Relaxed structures: RhAg2Cu2Al5

Shear strain was applied to RhAg2Cu2Al5 between [001] and [010]. The strain is the decrease of the right angle between them, in hundredths of a radian. Indices refer to the conventional cell of the ordered crystal (Cm). Only the atoms relaxed in the strained cells.

RhAg2Cu2Al5 (Cm), +1.5% shear strain between [001] and [010], relaxed in PBE (VASP):
10
Lattice="-0.0314 -4.1852 0 -3.4122 2.0669 -5.3459 3.6398 2.1198 -5.3461" pbc="T T T"
Ag -0.052 -0.009 -8.011
Al 1.496 2.08 -7.045
Al -2.487 -0.013 -6.384
Rh -0.921 2.09 -6.253
Cu 3.563 2.122 -5.362
Al 0.085 -0.002 -5.333
Cu 1.183 -2.087 -4.426
Al 2.715 0.02 -4.166
Al -1.327 -2.086 -3.769
Ag 0.267 0.011 -2.712

RhAg2Cu2Al5 (Cm), +3% shear strain between [001] and [010], relaxed in PBE (VASP):
10
Lattice="-0.0628 -4.1852 0 -3.3965 2.0412 -5.3459 3.6555 2.147 -5.3461" pbc="T T T"
Ag -0.051 -0.018 -8.011
Al 1.513 2.068 -7.042
Al -2.489 -0.027 -6.386
Rh -0.905 2.088 -6.255
Cu 3.579 2.152 -5.362
Al 0.084 -0.003 -5.333
Cu 1.167 -2.08 -4.424
Al 2.717 0.04 -4.163
Al -1.343 -2.08 -3.772
Ag 0.266 0.022 -2.712

RhAg2Cu2Al5 (Cm), +4.5% shear strain between [001] and [010], relaxed in PBE (VASP):
10
Lattice="-0.0942 -4.1852 0 -3.3808 2.0155 -5.3459 3.6712 2.1741 -5.3461" pbc="T T T"
Ag -0.048 -0.027 -8.011
Al 1.53 2.056 -7.036
Al -2.491 -0.041 -6.39
Rh -0.888 2.085 -6.258
Cu 3.499 -2.004 -5.362
Al 0.083 -0.005 -5.334
Cu 1.15 -2.074 -4.42
Al 2.719 0.06 -4.158
Al -1.36 -2.074 -3.777
Ag 0.264 0.033 -2.713
